Computed properties of Ti3C2N (Immm)

Ti3C2N was modelled from TiN (Fm-3m) by replacing 66.7% of the N by C in an ordered pattern.

We optimised the atoms and lattice with plane-wave PBEsol in VASP, keeping the symmetry. For comparison we relaxed it with the machine-learned potential PET-OMAD-S.

Computing times, on virtual CPUs of a shared server
Method | k-points | One run
PBEsol (VASP) | 13×13×13 | 4 min on 2 CPUs
PET-OMAD-S | n/a | under 1 s on 1 CPU
One run is the wall time to compute the 6-atom cell from scratch, at fixed geometry with those k-points, plus any analysis of its bands, orbitals and charges, which differs between methods.

The formation energy's elemental references include diamond-cubic C. The plasma energy is the unscreened one, from the bands' slopes on the Fermi surface, which was sampled on a fine grid of its own, and not on the k-mesh. It is not the plasmon's energy, which is shifted by transitions between bands. Among metals that have been measured, Drude fits to optical data mostly come within 10% of such values for simple and noble metals. They are up to about 40% lower for transition metals and their compounds, and lower still for strongly correlated ones. The mean over directions is a root mean square. The product ρλ of resistivity and mean free path follows from the Fermi surface alone, which was sampled on a fine grid of its own, and not on the k-mesh. It assumes one mean free path λ for all electrons, and gives neither ρ nor λ by itself. The smaller it is, the less resistivity a thin film's or wire's surfaces add. As a guide to real films it is rough: among metals that have been measured, fits to resistivity against thickness match it for some, and are larger for most, at times tenfold. The mean over directions is a harmonic one.

data_Ti3C2N
_symmetry_space_group_name_H-M 'Immm'
_symmetry_Int_Tables_number 71
_cell_length_a 3.016
_cell_length_b 4.257
_cell_length_c 9.057
_cell_angle_alpha 90
_cell_angle_beta 90
_cell_angle_gamma 90
loop_
_atom_site_label
_atom_site_fract_x
_atom_site_fract_y
_atom_site_fract_z
C1 0 0.5 0.1672
N1 0.5 0 0
Ti1 0 0 0.1668
Ti2 0 0 0.5

At 0 K, PET-OMAD-S finds no imaginary vibration in a supercell of 48 atoms. Its PBEsol energy of mixing from TiN and TiC in the Fm-3m structure is −35 meV/atom.

Property | PBEsol | PET-OMAD-S
Formation energy (eV/atom) | −1.299 | −1.324
Volume per atom (Å³) | 9.69 | 9.67
Drude plasma energy (mean over directions), in eV | 5.34 | n/a
Resistivity times mean free path, ρλ (mean over directions), in 10⁻¹⁶ Ω m² | 10.99 | n/a

It has no band gap in PBEsol, and the states at the Fermi level are mainly Ti d.